Relaxed structures: HfZrC2

One point defect at a time was put into strained HfZrC2: Hf vacancy; Zr-on-Hf antisite. The perfect cell has 32 atoms. Its lattice was held, and the atoms relaxed.

HfZrC2 (R-3m), under +1% of biaxial strain in the (0001) plane ({111} on the underlying cubic axes), relaxed in PBE:
{"group": "R-3m", "cell": {"a": 3.342, "c": 32.252}, "sites": [["C", "3a", 0, 0, 0], ["C", "3b", 0, 0, 0.5], ["C", "6c", 0, 0, 0.251], ["Hf", "6c", 0, 0, 0.3746], ["Zr", "6c", 0, 0, 0.1246]]}

A neutral Hf vacancy in HfZrC2 (R-3m), under +1% of biaxial strain in the (0001) plane ({111} on the underlying cubic axes), 32-atom cell, relaxed in PBE:
{"group": "R3m", "cell": {"a": 6.685, "c": 32.252}, "sites": [["C", "3a", 0, 0, 0.2484], ["C", "3a", 0, 0, 0.5006], ["C", "3a", 0, 0, 0.7518], ["C", "3a", 0, 0, 0.9992], ["C", "9b", 0.0006, 0.5003, 0.0004], ["C", "9b", 0.0147, 0.5074, 0.2508], ["C", "9b", 0.1669, 0.3337, 0.084], ["C", "9b", 0.1736, 0.3473, 0.8316], ["Hf", "3a", 0, 0, 0.1245], ["Hf", "9b", 0.0002, 0.5001, 0.8746], ["Hf", "9b", 0.1694, 0.3389, 0.4603], ["Zr", "3a", 0, 0, 0.3755], ["Zr", "3a", 0, 0, 0.6253], ["Zr", "9b", 0.0001, 0.5, 0.3753], ["Zr", "9b", 0.0047, 0.5024, 0.623]]}

A neutral Zr-on-Hf antisite in HfZrC2 (R-3m), under +1% of biaxial strain in the (0001) plane ({111} on the underlying cubic axes), 32-atom cell, relaxed in PBE:
{"group": "R3m", "cell": {"a": 6.685, "c": 32.252}, "sites": [["C", "3a", 0, 0, 0], ["C", "3a", 0, 0, 0.2491], ["C", "3a", 0, 0, 0.5], ["C", "3a", 0, 0, 0.7509], ["C", "9b", 0.0001, 0.5001, 0.0001], ["C", "9b", 0.0016, 0.5008, 0.2493], ["C", "9b", 0.1667, 0.3335, 0.0842], ["C", "9b", 0.1675, 0.3349, 0.8331], ["Hf", "3a", 0, 0, 0.1252], ["Hf", "9b", 0, 0.5, 0.8746], ["Hf", "9b", 0.0002, 0.5001, 0.1253], ["Zr", "3a", 0, 0, 0.3754], ["Zr", "3a", 0, 0, 0.6248], ["Zr", "3a", 0, 0, 0.8746], ["Zr", "9b", 0, 0.5, 0.3754], ["Zr", "9b", 0.1668, 0.3335, 0.958]]}
